Magnetic moments of Zr18Ni2Ge3Si (Pmmm)

The starting structure is that of V9GaGe2 (Pmmm), with Ga replaced by Ni, the Ge on one of its sites replaced by Si, and V replaced by Zr.

Method
VASP relaxed the atoms and the lattice in PBE, with PBE PAW potentials (Si, Ni_pv, Ge_d, Zr_sv), a 520 eV cutoff, Gaussian smearing of 0.1 eV and 5×5×2 k-points along the computed cell's own vectors. The spins are collinear and spin–orbit coupling is left out, so no moment has an orbital part. An atom's moment is the part within a sphere round it, so the atoms' moments needn't add up to the cell's.

Computing times, on virtual CPUs of a shared Intel Xeon server
Method | k-points | Work | Runs | Total CPU time
PBE (VASP) | 5×5×2 | 1 cell of 24 atoms, relaxed | 3 | 6.1 h
A total includes any relaxation, mostly from another method's geometry, and further runs for band edges, spin states, other properties or references, whose cells and meshes can differ.

The PBE formation energy is against the pure elements, each relaxed by the same method, and has no fitted corrections. In a test on known compounds, such values lay typically 0.05 eV per atom from measured enthalpies, and over 0.18 in one case of ten. It doesn't show whether the crystal is stable against other compounds.

Structure
The crystal is orthorhombic (Pmmm). Its 24-atom cell in POSCAR format:
Zr18Ni2Ge3Si
1.0
5.4364 0 0
0 5.4542 0
0 0 16.2816
Si Ni Ge Zr
1 2 3 18
Direct
0.5 0.5 0.5
0.5 0.5 0.8332
0.5 0.5 0.1668
0 0 0.6662
0 0 0
0 0 0.3338
0 0.5 0.9152
0 0.5 0.2488
0 0.5 0.5831
0.5 0.253 0.668
0.5 0.2546 0
0.5 0.253 0.332
0.7458 0 0.8337
0.7458 0 0.1663
0.7479 0 0.5
0 0.5 0.7512
0 0.5 0.0848
0 0.5 0.4169
0.5 0.747 0.668
0.5 0.7454 0
0.5 0.747 0.332
0.2542 0 0.8337
0.2542 0 0.1663
0.2521 0 0.5

Spin moments in μB, in the same order of atoms:
PBE: 0.00 0.00 0.00 0.00 0.00 0.00 0.00 0.00 0.00 0.00 0.00 0.00 0.00 0.00 0.00 0.00 0.00 0.00 0.00 0.00 0.00 0.00 0.00 0.00

Results
Property | Method and value
Net spin moment of the 24-atom cell | PBE gives 0.00 μB
Formation energy | PBE gives −0.291 eV/atom
Volume | PBE gives 20.12 Å³ per atom

In PBE the state given has no atom with a moment of 0.1 μB or more, and no gap or one of under 0.1 eV. Its spins started with sizes of 1.5 μB on Ni. The crystal was first relaxed from a start with parallel spins, and one other pattern of signs was then tried at that geometry. That ended with much the same moments as the first. An order that wasn't tried may lie lower. The relaxation kept the symmetry of the atoms and their starting spins. Any distortions of under 0.02 Å were then averaged out.